IrPdSi2 (Pmm2)

This crystal was derived from IrNiSi2 (Pmm2; itself made from NiSi by substitution) by replacing Ni by Pd.

Method
Structure relaxed by PBEsol in the program VASP. Relaxed separately: the machine-learned potential PET-OMat-S, r2SCAN (GPAW) and PBE (Quantum ESPRESSO).

Computing times, on virtual CPUs of a shared server
Method | k-points | One run
PBEsol (VASP) | 12×10×7 | not given
PBE (Quantum ESPRESSO) | 12×10×7 | 1.7 min on 2 CPUs
r2SCAN (GPAW) | 12×10×7 | not given
PET-OMat-S | n/a | under 1 s on 1 CPU
One run is the wall time to compute the 4-atom cell from scratch, at fixed geometry with those k-points, plus any analysis of its bands, orbitals and charges, which differs between methods.

The density of states is a broadened average over interpolated bands, and can be 20% or more from the value at the Fermi level itself. The Fermi velocity is from interpolated bands, which at times puts it 10 to 20% too low.

Properties
Property | Method and value
Formation energy (eV/atom) | PBEsol gives −0.601, PET-OMat-S gives −0.515, r2SCAN gives −0.487, PBE gives −0.509
Volume per atom (Å³) | PBEsol gives 13.65, PET-OMat-S gives 14.16, r2SCAN gives 13.88, PBE gives 14.07
Bulk modulus (GPa) | PBEsol gives 215, PET-OMat-S gives 182
Density of states at E_F (states/eV per atom) | PBEsol gives 0.29, r2SCAN gives 0.29, PBE gives 0.31
Shear modulus (GPa) | PBEsol gives 86, PET-OMat-S gives 55
Debye temperature from elasticity (K) | PBEsol gives 393, PET-OMat-S gives 320
Highest phonon at Γ (cm⁻¹) | PBEsol gives 372, PET-OMat-S gives 369
Mean Fermi velocity (10⁵ m/s) | PBEsol gives 5.6, r2SCAN gives 5.6, PBE gives 5.4

It has no band gap in PBEsol.

Stability
At 0 K, PBEsol finds no imaginary vibration at the zone centre.

Structure
{"space_group": "Pmm2 (No. 25)", "abc_angstrom": [3.009, 3.598, 5.042], "angles": [90, 90, 90], "sites": [["Si", "1a", 0, 0, 0.1603], ["Si", "1d", 0.5, 0.5, 0.8397], ["Pd", "1d", 0.5, 0.5, 0.3244], ["Ir", "1a", 0, 0, 0.6757]]}